Relaxed structures from a DFT study of K on Zr's site in ZrO2 (P42/nmc)

They can include metastable forms and reference structures, such as a clean host or a free molecule. Learned potentials proposed many of the starting structures, and made any amorphous part.

A periodic cell (KO40Zr19, charge -3), relaxed in r2SCAN:
60
Lattice="3.6008 7.2017 -5.2272 3.6008 7.2017 5.2272 7.2017 -3.6008 -5.2272" pbc="T T T"
O 9.886 2.453 -8.174
O 8.214 4.552 -7.589
Zr 6.378 4.508 -6.503
Zr 9.947 4.548 -6.488
O 6.503 2.666 -5.616
O 9.718 2.728 -5.599
O 6.341 6.337 -5.472
O 9.855 6.352 -5.519
O 13.595 9.812 -5.514
O 8.082 8.131 -5.033
O 8.135 0.841 -4.912
O 4.747 4.456 -4.907
O 8.071 4.551 -4.927
O 11.48 8.158 -4.93
Zr 8.1 2.697 -3.954
Zr 8.12 -0.993 -3.932
Zr 4.392 2.696 -3.864
Zr 4.507 6.282 -3.94
Zr 11.679 6.327 -3.94
Zr 8.1 6.373 -3.93
Zr 8.106 9.901 -3.946
Zr 11.71 9.901 -3.902
O 6.282 2.672 -2.963
O 9.923 2.747 -2.954
O 9.923 10.187 -2.971
O 6.321 -0.69 -2.903
O 6.306 6.144 -2.924
O 9.893 6.106 -2.893
O 6.305 10.066 -2.92
O 2.614 2.687 -2.787
O 4.254 8.073 -2.578
O 8.368 8.146 -2.574
O 4.464 1.005 -2.348
O 8.125 1.04 -2.287
O 4.464 4.403 -2.288
O 8.088 4.389 -2.311
O 11.603 8.067 -2.344
O 8.143 11.831 -2.281
Zr 6.291 0.97 -1.358
Zr 9.919 4.417 -1.362
Zr 6.291 4.534 -1.361
Zr 6.329 11.667 -1.358
Zr 2.702 0.894 -1.299
Zr 2.634 4.49 -1.265
Zr 9.868 8.035 -1.253
K 6.309 8.105 -1.296
O 6.181 2.785 -0.306
O 9.943 6.234 -0.287
O 2.66 2.654 -0.239
O 6.319 6.04 -0.035
O 6.274 10.166 -0.026
O 0.917 0.854 0.189
O 8.288 4.44 0.27
O 4.246 4.539 0.33
O 4.332 8.095 0.328
O 8.273 8.109 0.332
Zr 8.133 6.264 1.283
Zr 4.612 6.3 1.358
O 6.395 6.322 2.43
O 4.543 8.012 2.874

A periodic cell (KO40Zr19, charge -1), relaxed in r2SCAN:
60
Lattice="3.6008 7.2017 -5.2272 3.6008 7.2017 5.2272 7.2017 -3.6008 -5.2272" pbc="T T T"
O 10.061 2.891 -8.034
O 8.114 4.561 -7.701
Zr 6.261 4.473 -6.618
Zr 9.645 4.571 -6.413
O 6.685 2.645 -5.858
O 9.692 2.72 -5.494
O 6.252 6.24 -5.474
O 9.872 6.435 -5.417
O 13.661 9.822 -5.43
O 8.117 0.832 -5.061
O 7.954 8.07 -5.072
O 11.497 8.376 -5.105
O 4.764 4.275 -5.024
O 8.092 4.597 -4.996
O 4.775 8.052 -4.482
Zr 8.119 9.885 -4.059
Zr 8.033 2.716 -4.029
Zr 4.604 6.074 -4.016
Zr 11.659 6.619 -4.036
Zr 8.142 -0.842 -3.929
Zr 4.295 2.607 -3.864
Zr 8.121 6.394 -3.899
Zr 11.869 10.024 -3.858
O 9.932 10.342 -3.251
O 6.217 2.543 -3.128
O 9.811 2.67 -2.908
O 6.314 6.184 -2.851
O 6.335 10.085 -2.927
O 6.38 -1.013 -2.818
O 2.514 2.531 -2.809
O 9.968 6.089 -2.824
O 8.581 8.181 -2.707
O 4.409 4.418 -2.453
O 11.729 8.193 -2.526
O 4.431 0.835 -2.428
O 8.042 0.907 -2.447
O 7.998 4.374 -2.42
O 8.059 11.828 -2.355
Zr 6.243 0.97 -1.432
Zr 9.777 4.386 -1.411
K 6.628 8.187 -1.389
Zr 6.224 11.703 -1.426
Zr 6.238 4.635 -1.3
Zr 9.986 7.932 -1.268
Zr 2.669 0.867 -1.249
Zr 2.698 4.558 -1.249
O 4.427 8.061 -0.966
O 5.904 2.761 -0.567
O 2.689 2.721 -0.296
O 10.04 6.128 -0.242
O 6.333 6.163 -0.004
O 6.18 10.209 -0.034
O 8.159 4.432 0.117
O 4.326 4.6 0.204
O 8.419 8.084 0.263
O 4.355 8.151 0.503
Zr 8.096 6.267 1.274
Zr 4.581 6.235 1.441
O 6.364 6.275 2.442
O 4.463 7.749 3.116

A periodic cell (KO40Zr19, charge -2, atomic moments summing to 0.9 μB), relaxed in r2SCAN:
60
Lattice="3.6008 7.2017 -5.2272 3.6008 7.2017 5.2272 7.2017 -3.6008 -5.2272" pbc="T T T"
O 9.963 2.535 -8.073
O 8.276 4.565 -7.617
Zr 6.393 4.511 -6.57
Zr 9.933 4.515 -6.412
O 6.626 2.67 -5.758
O 9.748 2.714 -5.54
O 9.911 6.368 -5.516
O 6.282 6.302 -5.432
O 13.591 9.795 -5.437
O 8.052 8.076 -5.053
O 8.134 0.857 -4.994
O 4.768 4.35 -4.973
O 8.121 4.583 -4.962
O 11.422 8.277 -4.997
O 4.496 8.028 -4.68
Zr 8.077 2.719 -3.998
Zr 11.641 6.463 -4.016
Zr 8.143 9.888 -3.994
Zr 8.145 -0.841 -3.853
Zr 4.321 2.634 -3.852
Zr 4.568 6.073 -3.93
Zr 8.102 6.369 -3.9
Zr 11.815 9.936 -3.86
O 6.264 2.574 -3.072
O 9.954 10.297 -3.11
O 6.286 -0.623 -2.936
O 9.874 2.71 -2.918
O 9.916 6.073 -2.861
O 6.314 6.16 -2.865
O 6.372 10.089 -2.907
O 2.531 2.611 -2.774
O 8.431 8.165 -2.607
O 4.291 8.205 -2.514
O 8.136 0.948 -2.357
O 4.43 0.989 -2.389
O 4.456 4.375 -2.362
O 8.027 4.36 -2.352
O 11.627 8.111 -2.434
O 8.153 11.859 -2.305
Zr 6.286 0.973 -1.417
Zr 6.349 11.7 -1.4
Zr 2.75 0.871 -1.272
Zr 9.813 4.393 -1.35
Zr 2.643 4.481 -1.25
Zr 6.263 4.578 -1.297
Zr 9.907 7.989 -1.253
K 6.346 8.149 -1.291
O 5.998 2.776 -0.449
O 9.97 6.191 -0.269
O 2.632 2.64 -0.226
O 6.293 6.103 -0.02
O 6.216 10.221 -0.013
O 8.196 4.433 0.206
O 4.263 4.561 0.286
O 8.302 8.12 0.273
O 4.33 8.117 0.435
Zr 8.131 6.28 1.262
Zr 4.598 6.304 1.405
O 6.423 6.308 2.44
O 4.504 7.8 3.18

A periodic cell (KO40Zr19, charge -1), relaxed in r2SCAN:
60
Lattice="3.6008 7.2017 -5.2272 3.6008 7.2017 5.2272 7.2017 -3.6008 -5.2272" pbc="T T T"
O 9.745 2.688 -8.071
O 8.136 4.82 -7.534
Zr 9.911 4.513 -6.558
Zr 6.326 4.515 -6.542
O 6.409 2.704 -5.612
O 6.337 6.362 -5.607
O 9.73 2.727 -5.482
O 9.787 6.304 -5.49
O 13.421 9.896 -5.431
O 4.573 4.535 -5.078
O 8.038 8.179 -5.074
O 8.083 0.87 -4.936
O 7.994 4.546 -4.917
O 11.434 8.072 -4.921
Zr 8.138 -0.988 -3.983
Zr 4.265 2.768 -4.025
Zr 11.606 6.215 -3.953
Zr 4.375 6.352 -3.952
Zr 8.028 6.406 -4.009
Zr 8.105 9.956 -3.965
Zr 8.014 2.725 -3.933
Zr 11.615 9.787 -3.946
Zr 4.612 -0.716 -3.761
O 6.127 2.766 -2.988
O 6.22 6.099 -2.979
O 9.932 10.264 -2.987
O 2.57 2.635 -2.856
O 9.872 2.75 -2.874
O 9.782 6.17 -2.869
O 6.283 10.126 -2.948
O 6.436 -0.676 -2.831
O 4.275 8.068 -2.621
O 8.324 8.258 -2.624
O 4.25 4.492 -2.522
O 4.485 0.923 -2.376
O 11.569 8.117 -2.38
O 8.099 11.838 -2.42
O 8.075 1.185 -2.253
O 8.025 4.302 -2.316
Zr 6.081 4.358 -1.613
Zr 2.653 0.94 -1.383
Zr 9.832 4.497 -1.396
Zr 6.31 11.707 -1.374
Zr 6.288 0.91 -1.298
Zr 2.543 4.56 -1.288
K 6.303 7.956 -1.281
Zr 9.799 8.05 -1.266
O 2.719 2.756 -0.288
O 6.259 2.766 -0.314
O 9.918 6.273 -0.241
O 7.182 5.49 -0.122
O 6.186 10.127 -0.118
O 0.941 0.887 0.117
O 4.544 4.696 0.069
O 4.328 8.061 0.224
O 8.246 4.533 0.275
O 8.227 8.171 0.271
Zr 4.376 6.322 1.339
O 6.252 6.541 2.134
O 4.422 8.122 2.82

A periodic cell (KO40Zr19, charge -2, atomic moments summing to 0.9 μB), relaxed in r2SCAN:
60
Lattice="3.6008 7.2017 -5.2272 3.6008 7.2017 5.2272 7.2017 -3.6008 -5.2272" pbc="T T T"
O 9.894 2.501 -8.157
O 8.253 4.569 -7.622
Zr 6.403 4.485 -6.533
Zr 9.993 4.534 -6.476
O 6.467 2.661 -5.613
O 9.795 2.715 -5.564
O 6.412 6.307 -5.565
O 9.862 6.358 -5.506
O 13.527 9.879 -5.476
O 8.114 4.517 -4.977
O 8.082 8.101 -5.046
O 8.148 0.839 -4.932
O 4.715 4.485 -4.936
O 11.469 8.213 -4.919
Zr 8.129 2.677 -3.982
Zr 8.136 6.326 -3.956
Zr 11.697 6.392 -3.957
Zr 8.212 -1.003 -3.928
Zr 4.389 2.702 -3.906
Zr 4.51 6.3 -3.933
Zr 8.164 9.804 -3.933
Zr 11.738 9.991 -3.934
O 6.313 2.72 -2.977
O 6.326 6.126 -2.976
O 9.947 10.186 -2.973
O 6.392 -0.696 -2.861
O 9.899 2.72 -2.908
O 9.934 6.153 -2.858
O 6.373 10.081 -2.902
O 2.62 2.643 -2.81
O 4.296 8.085 -2.575
O 8.377 8.131 -2.576
O 4.53 1.004 -2.371
O 8.158 4.439 -2.402
O 11.632 8.083 -2.353
O 8.147 1.036 -2.286
O 4.445 4.357 -2.328
O 8.184 11.918 -2.271
Zr 6.344 4.432 -1.515
Zr 9.938 4.457 -1.362
Zr 6.377 11.71 -1.36
Zr 2.743 0.884 -1.332
Zr 6.333 0.959 -1.337
Zr 2.64 4.489 -1.299
Zr 9.893 8.017 -1.263
K 6.318 8.055 -1.271
O 2.687 2.662 -0.251
O 6.137 2.79 -0.321
O 5.768 5.887 -0.233
O 9.986 6.224 -0.235
O 6.278 10.182 -0.045
O 0.992 0.843 0.194
O 8.116 4.557 0.197
O 8.259 8.077 0.29
O 4.326 8.163 0.34
O 4.191 4.508 0.382
Zr 8.276 6.319 1.352
Zr 4.541 6.375 1.389
O 6.433 6.41 2.253
O 4.534 7.976 2.904

A periodic cell (KO96Zr47, charge -3), relaxed in r2SCAN:
144
Lattice="0 -7.2017 10.4544 7.2017 -10.8025 0 7.2017 10.8025 0" pbc="T T T"
O 0.943 0.894 0.152
O 4.457 0.894 0.153
O 4.513 -6.291 0.264
O 8.069 -6.311 0.281
O 4.523 -2.693 0.264
O 8.123 -2.705 0.299
O 11.673 -2.708 0.299
O 8.129 0.904 0.283
O 11.671 0.907 0.283
O 4.524 4.494 0.279
O 8.088 4.516 0.265
O 8.081 8.109 0.262
Zr 8.089 -8.156 1.295
Zr 4.501 -4.484 1.307
Zr 8.114 -4.52 1.333
Zr 11.69 -4.519 1.336
Zr 0.889 -0.857 1.296
Zr 4.512 -0.858 1.296
Zr 8.12 -0.902 1.326
Zr 11.682 -0.901 1.325
Zr 4.506 2.646 1.297
Zr 8.106 2.72 1.308
Zr 11.695 2.719 1.306
Zr 8.101 6.32 1.309
O 6.274 -7.942 2.305
O 9.898 -7.948 2.268
O 2.701 -4.483 2.311
O 6.299 -4.494 2.324
O 6.328 -1.051 2.311
O 13.477 -1.062 2.301
O 2.7 -1.046 2.26
O 9.903 2.684 2.33
O 6.322 2.868 2.3
O 6.302 6.306 2.326
O 9.899 -4.512 2.365
O 9.9 -0.872 2.373
O 7.853 -9.904 2.636
O 4.744 0.903 2.638
O 8.094 -6.255 2.923
O 4.462 -6.249 2.874
O 0.896 -2.741 2.914
O 4.507 -2.735 2.912
O 8.14 -2.745 2.912
O 11.66 -2.749 2.911
O 8.077 0.909 2.875
O 11.725 0.899 2.874
O 4.502 4.552 2.926
O 8.14 4.551 2.872
Zr 6.308 -9.904 3.911
Zr 9.898 -6.368 3.902
Zr 6.28 -6.3 3.913
Zr 2.699 -6.233 3.927
Zr 6.313 -2.7 3.918
Zr 13.491 -2.696 3.917
Zr 2.703 -2.626 3.891
K 2.698 0.903 3.92
Zr 6.292 0.897 3.912
Zr 9.901 0.893 3.94
Zr 6.319 4.502 3.913
Zr 9.902 -2.77 3.967
O 6.121 -11.69 4.904
O 6.149 -8.113 4.907
O 6.299 -4.501 4.936
O 13.499 -4.497 4.936
O 6.449 -0.889 4.918
O 9.903 -0.943 4.941
O 6.472 2.69 4.897
O 9.893 2.748 4.908
O 9.897 -4.602 4.998
O 2.7 -4.403 4.958
O 9.901 -7.88 5.227
O 2.699 -1.123 5.223
O 7.905 -13.465 5.53
O 4.362 -9.896 5.524
O 4.46 -6.254 5.479
O 7.909 -6.332 5.534
O 11.898 -6.334 5.535
O 11.652 -2.751 5.527
O 4.686 -2.669 5.528
O 8.143 -2.747 5.527
O 8.232 0.897 5.523
O 8.139 4.557 5.479
O 7.903 -9.906 5.562
O 4.696 0.906 5.562
Zr 4.501 -8.076 6.494
Zr 0.887 -4.459 6.512
Zr 4.513 -4.464 6.516
Zr 8.099 -4.546 6.537
Zr 11.709 -4.546 6.533
Zr 8.102 -0.913 6.515
Zr 11.704 -0.913 6.511
Zr 8.098 2.728 6.486
Zr 8.158 -11.684 6.571
Zr 8.148 -8.122 6.559
Zr 11.643 -8.118 6.57
Zr 4.461 -0.88 6.556
O 2.701 -8.075 7.536
O 2.699 -4.503 7.543
O 6.312 2.719 7.545
O 6.293 -11.721 7.555
O 6.29 -8.089 7.553
O 6.3 -4.494 7.569
O 9.904 -4.502 7.579
O 13.504 -4.492 7.568
O 6.31 -0.913 7.565
O 9.9 -0.923 7.565
O 9.912 -11.623 7.696
O 9.894 -8.17 7.701
O 8.129 -13.492 8.123
O 4.497 -9.905 8.106
O 0.889 -6.291 8.052
O 4.512 -6.29 8.053
O 8.122 -6.303 8.124
O 11.679 -6.312 8.123
O 4.48 -2.697 8.123
O 8.097 -2.71 8.126
O 11.706 -2.706 8.126
O 8.104 0.903 8.106
O 8.09 -9.906 8.157
O 4.513 0.914 8.157
Zr 6.306 -13.498 9.149
Zr 2.699 -9.901 9.135
Zr 6.277 -9.9 9.147
Zr 2.699 -6.307 9.088
Zr 6.285 -6.309 9.107
Zr 13.519 -6.31 9.103
Zr 9.903 -2.686 9.127
Zr 6.324 0.902 9.146
Zr 9.903 -9.91 9.208
Zr 9.9 -6.298 9.202
Zr 2.706 -2.704 9.19
Zr 6.299 -2.695 9.153
O 2.7 -8.107 10.13
O 6.295 -15.328 10.16
O 6.307 -11.697 10.166
O 6.316 -8.084 10.167
O 9.903 -8.095 10.243
O 13.483 -8.084 10.164
O 2.701 -4.506 10.152
O 6.309 -4.524 10.162
O 9.898 -4.477 10.183
O 6.291 -0.892 10.17
O 9.905 -0.89 10.171
O 9.893 -11.732 10.251

A periodic cell (KO96Zr47, charge -1), relaxed in r2SCAN:
144
Lattice="0 -7.2017 10.4544 7.2017 -10.8025 0 7.2017 10.8025 0" pbc="T T T"
O 4.514 -2.684 0.243
O 0.94 0.89 0.182
O 4.454 0.918 0.174
O 4.518 -6.304 0.259
O 8.071 -6.323 0.274
O 8.109 -2.693 0.308
O 11.668 -2.707 0.286
O 8.141 0.905 0.294
O 11.667 0.906 0.283
O 4.524 4.482 0.265
O 8.077 4.51 0.277
O 8.085 8.119 0.265
Zr 8.078 -8.155 1.337
Zr 4.561 -4.496 1.276
Zr 8.106 -4.527 1.288
Zr 11.674 -4.527 1.298
Zr 8.118 -0.897 1.321
Zr 11.669 -0.904 1.324
Zr 0.886 -0.846 1.328
Zr 4.515 -0.827 1.306
Zr 4.476 2.665 1.346
Zr 8.088 2.708 1.32
Zr 11.687 2.706 1.32
Zr 8.039 6.323 1.322
O 6.256 -7.953 2.346
O 9.881 -8.003 2.309
O 6.338 -4.553 2.332
O 9.885 -4.519 2.329
O 2.716 -4.446 2.285
O 2.711 -1.107 2.314
O 13.47 -1.08 2.316
O 6.31 2.836 2.341
O 6.234 6.276 2.349
O 6.331 -0.997 2.36
O 9.887 -0.845 2.374
O 9.893 2.703 2.363
O 7.848 -9.918 2.676
O 4.679 0.885 2.678
O 4.6 -2.785 2.806
O 8.082 -6.293 2.925
O 4.44 -6.224 2.876
O 0.853 -2.84 2.883
O 8.131 -2.728 2.903
O 11.626 -2.727 2.882
O 8.063 0.928 2.898
O 11.718 0.899 2.877
O 4.482 4.508 2.921
O 8.121 4.585 2.886
Zr 2.783 -2.846 3.674
Zr 6.288 -9.856 3.948
Zr 9.88 -6.367 3.886
Zr 2.684 -6.309 3.937
Zr 6.252 -6.254 3.916
Zr 6.351 -2.652 3.896
Zr 13.443 -2.666 3.868
Zr 6.257 0.901 3.914
Zr 9.892 0.883 3.926
Zr 6.301 4.518 3.933
Zr 9.896 -2.789 3.958
K 2.647 0.75 4.06
O 6.13 -11.671 4.942
O 6.088 -8.058 4.927
O 2.581 -4.459 4.949
O 6.101 -4.398 4.935
O 6.389 2.675 4.931
O 9.877 2.716 4.947
O 9.893 -4.592 4.996
O 13.613 -4.437 4.974
O 9.884 -0.954 4.952
O 6.364 -0.911 5.003
O 1.707 -1.594 5.065
O 9.884 -7.85 5.228
O 4.292 -2.498 5.418
O 7.898 -13.381 5.497
O 4.358 -9.888 5.527
O 11.933 -6.287 5.547
O 4.393 -6.219 5.505
O 7.84 -6.247 5.535
O 8.105 -2.746 5.507
O 11.656 -2.743 5.497
O 8.189 0.87 5.519
O 8.093 4.481 5.497
O 7.845 -9.802 5.605
O 4.641 0.896 5.564
Zr 4.478 -8.054 6.52
Zr 0.892 -4.588 6.537
Zr 4.474 -4.386 6.473
Zr 8.147 -0.922 6.522
Zr 11.656 -0.901 6.48
Zr 8.088 2.662 6.516
Zr 11.662 -8.092 6.553
Zr 8.129 -8.019 6.572
Zr 8.099 -4.502 6.589
Zr 11.705 -4.512 6.561
Zr 4.639 -0.842 6.645
Zr 7.978 -11.504 6.742
O 9.923 -11.481 7.431
O 2.683 -4.386 7.549
O 6.161 -11.656 7.643
O 6.272 -8.053 7.587
O 2.665 -8.01 7.573
O 9.898 -4.525 7.587
O 6.261 -4.439 7.559
O 13.512 -4.449 7.591
O 6.39 -0.902 7.64
O 9.902 -0.914 7.586
O 6.318 2.744 7.582
O 9.893 -8.163 7.692
O 8.093 -13.351 8.129
O 4.452 -9.809 8.111
O 8.103 -6.282 8.129
O 11.684 -6.297 8.128
O 0.893 -6.192 8.066
O 4.483 -6.236 8.063
O 8.114 -2.735 8.128
O 11.686 -2.743 8.118
O 4.499 -2.61 8.097
O 8.119 0.937 8.107
O 8.047 -9.91 8.2
O 4.564 0.913 8.167
Zr 2.7 -6.315 9.131
Zr 6.252 -6.293 9.111
Zr 13.506 -6.299 9.128
Zr 2.685 -2.745 9.15
Zr 6.288 -13.514 9.172
Zr 2.695 -9.888 9.175
Zr 6.207 -9.862 9.19
Zr 9.929 -9.888 9.168
Zr 9.899 -6.291 9.21
Zr 6.312 -2.709 9.188
Zr 9.908 -2.688 9.16
Zr 6.356 0.931 9.195
O 9.895 -11.728 10.139
O 6.287 -15.328 10.194
O 6.291 -11.688 10.201
O 2.707 -8.09 10.189
O 6.289 -8.054 10.213
O 9.907 -8.1 10.237
O 13.486 -8.068 10.203
O 2.69 -4.494 10.164
O 6.329 -4.525 10.181
O 9.901 -4.478 10.203
O 6.301 -0.886 10.211
O 9.903 -0.891 10.177

A periodic cell (KO96Zr47, charge -2, atomic moments summing to 0.9 μB), relaxed in r2SCAN:
144
Lattice="0 -7.2017 10.4544 7.2017 -10.8025 0 7.2017 10.8025 0" pbc="T T T"
O 4.51 -2.684 0.234
O 0.941 0.904 0.152
O 4.446 0.915 0.152
O 4.498 -6.292 0.25
O 8.063 -6.309 0.28
O 8.106 -2.696 0.296
O 11.671 -2.702 0.288
O 8.115 0.905 0.275
O 11.665 0.912 0.279
O 4.52 4.498 0.261
O 8.069 4.516 0.262
O 8.075 8.122 0.259
Zr 8.081 -8.147 1.302
Zr 4.526 -4.482 1.28
Zr 8.113 -4.521 1.304
Zr 11.685 -4.518 1.312
Zr 8.121 -0.899 1.313
Zr 11.681 -0.899 1.32
Zr 0.884 -0.839 1.3
Zr 4.515 -0.836 1.283
Zr 4.487 2.666 1.31
Zr 8.094 2.717 1.306
Zr 11.691 2.72 1.305
Zr 8.067 6.326 1.31
O 2.706 -1.074 2.244
O 9.881 -7.965 2.279
O 6.266 -7.921 2.311
O 6.314 -4.512 2.323
O 9.894 -4.491 2.34
O 2.707 -4.438 2.287
O 13.474 -1.068 2.302
O 6.332 -1.004 2.33
O 9.896 2.703 2.335
O 6.311 2.868 2.312
O 6.268 6.29 2.329
O 9.893 -0.852 2.368
O 7.837 -9.899 2.637
O 4.708 0.904 2.642
O 4.559 -2.741 2.836
O 4.444 -6.223 2.864
O 8.088 -6.245 2.925
O 0.865 -2.796 2.899
O 8.132 -2.724 2.904
O 11.65 -2.728 2.895
O 8.062 0.935 2.875
O 11.724 0.912 2.866
O 4.484 4.538 2.909
O 8.127 4.575 2.869
Zr 2.747 -2.745 3.756
Zr 6.298 -9.869 3.927
Zr 9.89 -6.359 3.892
Zr 2.686 -6.274 3.917
Zr 6.263 -6.262 3.901
Zr 6.332 -2.674 3.891
Zr 13.475 -2.676 3.897
Zr 6.267 0.888 3.895
Zr 9.897 0.895 3.919
Zr 6.3 4.502 3.914
Zr 9.905 -2.775 3.955
K 2.663 0.86 3.952
O 6.128 -11.669 4.918
O 6.093 -8.067 4.899
O 13.516 -4.475 4.943
O 2.598 -4.436 4.937
O 6.177 -4.437 4.937
O 9.878 -0.94 4.94
O 6.389 2.667 4.908
O 9.872 2.735 4.914
O 9.893 -4.589 4.992
O 2.153 -1.259 5.034
O 6.385 -0.903 4.96
O 9.882 -7.858 5.22
O 4.351 -9.888 5.511
O 7.862 -6.279 5.527
O 11.898 -6.314 5.528
O 4.399 -6.224 5.484
O 8.117 -2.743 5.51
O 11.644 -2.737 5.51
O 4.438 -2.581 5.452
O 8.195 0.885 5.506
O 8.083 4.511 5.474
O 7.835 -13.457 5.578
O 7.848 -9.821 5.58
O 4.618 0.873 5.552
Zr 4.488 -8.056 6.492
Zr 11.651 -8.114 6.543
Zr 0.893 -4.532 6.515
Zr 11.709 -4.527 6.537
Zr 4.499 -4.421 6.487
Zr 8.137 -0.915 6.506
Zr 11.679 -0.898 6.487
Zr 8.084 2.692 6.49
Zr 8.06 -11.596 6.624
Zr 8.137 -8.061 6.564
Zr 8.103 -4.519 6.561
Zr 4.58 -0.872 6.611
O 2.678 -8.029 7.535
O 2.691 -4.43 7.537
O 6.22 -11.682 7.589
O 9.929 -11.562 7.55
O 6.277 -8.054 7.559
O 6.282 -4.456 7.556
O 9.898 -4.509 7.577
O 13.505 -4.475 7.573
O 6.349 -0.898 7.594
O 9.902 -0.91 7.57
O 6.31 2.737 7.552
O 9.893 -8.164 7.687
O 0.89 -6.234 8.046
O 4.496 -6.244 8.041
O 8.108 -13.405 8.14
O 4.473 -9.845 8.09
O 8.111 -6.284 8.12
O 11.674 -6.302 8.118
O 4.499 -2.652 8.102
O 8.104 -2.712 8.119
O 11.699 -2.728 8.112
O 8.109 0.93 8.096
O 8.069 -9.913 8.163
O 4.541 0.925 8.157
Zr 2.7 -9.89 9.144
Zr 2.7 -6.299 9.096
Zr 6.267 -6.301 9.101
Zr 13.509 -6.293 9.101
Zr 9.911 -2.69 9.137
Zr 6.297 -13.498 9.154
Zr 6.246 -9.884 9.15
Zr 9.911 -9.9 9.172
Zr 9.898 -6.299 9.202
Zr 2.698 -2.712 9.157
Zr 6.313 -2.702 9.175
Zr 6.34 0.93 9.169
O 2.697 -8.089 10.132
O 2.693 -4.489 10.148
O 6.282 -15.322 10.17
O 6.286 -11.688 10.178
O 9.887 -11.721 10.187
O 6.288 -8.068 10.177
O 9.897 -8.1 10.236
O 13.485 -8.067 10.176
O 6.305 -4.521 10.17
O 9.886 -4.479 10.19
O 6.294 -0.88 10.181
O 9.893 -0.887 10.161

A periodic cell (KO40Zr19, charge -1), relaxed in HSE06:
60
Lattice="3.6008 7.2017 -5.2272 3.6008 7.2017 5.2272 7.2017 -3.6008 -5.2272" pbc="T T T"
O 9.874 2.503 -8.184
O 8.261 4.591 -7.643
Zr 6.399 4.481 -6.551
Zr 9.989 4.529 -6.466
O 6.492 2.665 -5.646
O 9.757 2.703 -5.582
O 6.419 6.302 -5.598
O 9.896 6.36 -5.477
O 13.538 9.952 -5.477
O 8.152 0.816 -4.953
O 4.675 4.494 -4.962
O 8.118 4.525 -4.998
O 8.086 8.078 -5.023
O 11.53 8.239 -4.939
Zr 8.146 2.669 -4.033
Zr 8.133 6.304 -3.959
Zr 11.681 6.429 -3.97
Zr 11.723 10.047 -3.975
Zr 8.249 -0.97 -3.871
Zr 4.343 2.719 -3.913
Zr 4.504 6.322 -3.936
Zr 8.167 9.775 -3.914
Zr 4.727 -0.848 -3.833
O 6.319 2.733 -3.014
O 6.323 6.097 -2.957
O 9.953 10.229 -3.015
O 9.873 2.713 -2.887
O 6.405 10.082 -2.869
O 6.434 -0.716 -2.817
O 2.588 2.616 -2.798
O 9.922 6.165 -2.84
O 8.385 8.167 -2.567
O 8.168 4.427 -2.457
O 4.3 8.055 -2.535
O 4.56 0.998 -2.353
O 4.421 4.328 -2.38
O 11.613 8.073 -2.368
O 8.164 1.008 -2.297
O 8.177 11.926 -2.278
Zr 6.354 4.325 -1.635
Zr 2.606 4.501 -1.353
Zr 9.886 4.5 -1.358
Zr 2.775 0.93 -1.289
Zr 6.363 0.93 -1.326
Zr 6.385 11.723 -1.322
K 6.315 7.943 -1.196
Zr 9.893 8.003 -1.238
O 6.162 2.765 -0.349
O 2.826 2.735 -0.225
O 5.354 5.549 -0.195
O 9.988 6.21 -0.198
O 6.269 10.157 -0.042
O 8.022 4.635 0.145
O 1.118 0.895 0.267
O 4.34 4.625 0.263
O 8.291 8.088 0.306
O 4.317 8.154 0.383
Zr 4.499 6.447 1.513
O 6.439 6.457 2.164
O 4.519 7.955 2.995

A periodic cell (KO40Zr19, charge -2, net moment 1 μB), relaxed in HSE06:
60
Lattice="3.6008 7.2017 -5.2272 3.6008 7.2017 5.2272 7.2017 -3.6008 -5.2272" pbc="T T T"
O 9.893 2.493 -8.173
O 8.255 4.575 -7.609
Zr 6.403 4.485 -6.532
Zr 9.989 4.528 -6.47
O 6.467 2.662 -5.626
O 9.782 2.712 -5.578
O 6.417 6.306 -5.577
O 9.862 6.355 -5.519
O 13.525 9.882 -5.492
O 8.108 4.516 -4.963
O 8.078 8.098 -5.033
O 8.15 0.84 -4.918
O 4.716 4.487 -4.923
O 11.457 8.214 -4.9
Zr 8.129 2.678 -3.982
Zr 8.136 6.324 -3.96
Zr 11.695 6.393 -3.958
Zr 8.214 -1.001 -3.934
Zr 4.388 2.707 -3.901
Zr 4.509 6.302 -3.938
Zr 8.168 9.802 -3.938
Zr 11.739 9.993 -3.936
O 6.314 2.725 -2.987
O 6.324 6.115 -2.988
O 9.95 10.199 -2.991
O 6.399 -0.683 -2.876
O 9.898 2.727 -2.921
O 9.931 6.146 -2.874
O 6.376 10.087 -2.92
O 2.618 2.637 -2.823
O 4.275 8.088 -2.574
O 8.398 8.14 -2.577
O 4.534 1.01 -2.358
O 8.152 4.438 -2.386
O 8.149 1.041 -2.268
O 4.437 4.351 -2.326
O 11.634 8.073 -2.337
O 8.187 11.918 -2.257
Zr 6.332 4.418 -1.521
Zr 9.933 4.457 -1.365
Zr 6.38 11.714 -1.362
Zr 2.747 0.885 -1.33
Zr 6.335 0.954 -1.334
Zr 2.639 4.488 -1.297
K 6.317 8.049 -1.269
Zr 9.897 8.018 -1.257
O 2.688 2.663 -0.264
O 6.134 2.781 -0.339
O 5.743 5.855 -0.229
O 9.985 6.222 -0.25
O 6.278 10.201 -0.046
O 1 0.844 0.205
O 8.123 4.56 0.215
O 8.269 8.079 0.308
O 4.209 4.521 0.386
O 4.318 8.161 0.354
Zr 8.284 6.322 1.361
Zr 4.545 6.375 1.398
O 6.44 6.418 2.244
O 4.534 7.966 2.918
